Relaxed structures: AlB7N4P4

Sheets with different numbers of (100) layers were taken from layered AlB7N4P4, stacked as in the bulk. Indices refer to the conventional cell of the ordered crystal (Cm). Each sheet stands free in vacuum, and its atoms and in-plane lattice relaxed.

AlB7N4P4 (Cm), relaxed in rVV10:
{"group": "Cm", "cell": {"a": 27.017, "b": 2.635, "c": 5.074, "beta": 95.76}, "sites": [["Al", "2a", 0.0806, 0.5, 0.0386], ["B", "2a", 0.0067, 0, 0.0328], ["B", "2a", 0.1118, 0, 0.5225], ["B", "2a", 0.2697, 0, 0.0654], ["B", "2a", 0.2876, 0.5, 0.6488], ["B", "2a", 0.3789, 0.5, 0.2463], ["B", "2a", 0.3974, 0, 0.8327], ["B", "2a", 0.4894, 0, 0.4466], ["N", "2a", 0.0988, 0.5, 0.4043], ["N", "2a", 0.2761, 0.5, 0.9371], ["N", "2a", 0.3846, 0, 0.122], ["N", "2a", 0.4925, 0.5, 0.3196], ["P", "2a", 0.1479, 0, 0.8742], ["P", "2a", 0.2468, 0, 0.4217], ["P", "2a", 0.3608, 0.5, 0.6124], ["P", "2a", 0.4704, 0, 0.8084]]}

A sheet of AlB7N4P4 (Cm), 1 layer, unstable to distortion according to a learned potential, relaxed in r2SCAN+D3(BJ):
16
Lattice="5.0264 0 0 0 2.613 0 0 0 23.7665" pbc="T T F"
P 1.407 0 6.559
B 4.586 0 7.178
N 3.918 1.306 7.332
B 2.436 1.306 7.644
P 2.052 1.306 9.588
B 0.161 1.306 10.071
N 4.547 0 10.218
B 3.06 0 10.564
P 2.73 0 12.504
B 0.857 0 13.002
N 0.211 1.306 13.075
B 3.764 1.306 13.474
Al 3.614 0 15.437
N 0.397 0 15.856
B 0.962 1.306 16.211
P 2.616 1.306 17.22

A sheet of AlB7N4P4 (Cm), 1 layer, unstable to distortion according to a learned potential, relaxed in rVV10:
16
Lattice="5.0666 0 0 0 2.6362 0 0 0 23.7665" pbc="T T F"
P 1.404 0 6.499
B 4.606 0 7.121
N 3.933 1.318 7.275
B 2.439 1.318 7.595
P 2.069 1.318 9.561
B 0.165 1.318 10.05
N 4.586 0 10.197
B 3.084 0 10.544
P 2.763 0 12.508
B 0.879 0 13.016
N 0.227 1.318 13.095
B 3.805 1.318 13.485
Al 3.648 0 15.484
N 0.401 0 15.932
B 0.969 1.318 16.283
P 2.638 1.318 17.289

A sheet of AlB7N4P4 (Cm), 2 layers, relaxed in r2SCAN+D3(BJ):
32
Lattice="5.0296 0 0 0 2.6116 0 0 0 37.2007" pbc="T T F"
P 1.411 0 6.649
B 4.593 0 7.267
N 3.924 1.306 7.42
B 2.441 1.306 7.733
P 2.057 1.306 9.675
B 0.166 1.306 10.158
N 4.554 0 10.305
B 3.066 0 10.65
P 2.736 0 12.592
B 0.862 0 13.089
N 0.214 1.306 13.166
B 3.765 1.306 13.552
Al 3.593 0 15.501
N 0.358 0 15.966
B 0.919 1.306 16.317
P 2.591 1.306 17.286
P 0.021 1.306 19.901
B 3.198 1.306 20.51
N 2.535 0 20.685
B 1.053 0 20.987
P 0.653 0 22.929
B 3.79 0 23.412
N 3.151 1.306 23.566
B 1.663 1.306 23.911
P 1.328 1.306 25.848
B 4.485 1.306 26.349
N 3.839 0 26.426
B 2.366 0 26.827
Al 2.212 1.306 28.79
N 4.02 1.306 29.212
B 4.586 0 29.565
P 1.212 0 30.571

A sheet of AlB7N4P4 (Cm), 2 layers, relaxed in rVV10:
32
Lattice="5.069 0 0 0 2.6356 0 0 0 37.2007" pbc="T T F"
P 1.409 0 6.48
B 4.613 0 7.102
N 3.94 1.318 7.256
B 2.445 1.318 7.576
P 2.074 1.318 9.541
B 0.169 1.318 10.031
N 4.592 0 10.178
B 3.089 0 10.523
P 2.766 0 12.488
B 0.879 0 12.996
N 0.226 1.318 13.079
B 3.801 1.318 13.458
Al 3.626 0 15.446
N 0.363 0 15.935
B 0.927 1.318 16.285
P 2.611 1.318 17.258
P 0.011 1.318 19.941
B 3.211 1.318 20.558
N 2.543 0 20.732
B 1.049 0 21.042
P 0.66 0 23.008
B 3.824 0 23.497
N 3.178 1.318 23.65
B 1.676 1.318 23.997
P 1.349 1.318 25.958
B 4.533 1.318 26.47
N 3.881 0 26.553
B 2.393 0 26.945
Al 2.234 1.318 28.944
N 4.052 1.318 29.395
B 4.621 0 29.744
P 1.222 0 30.749
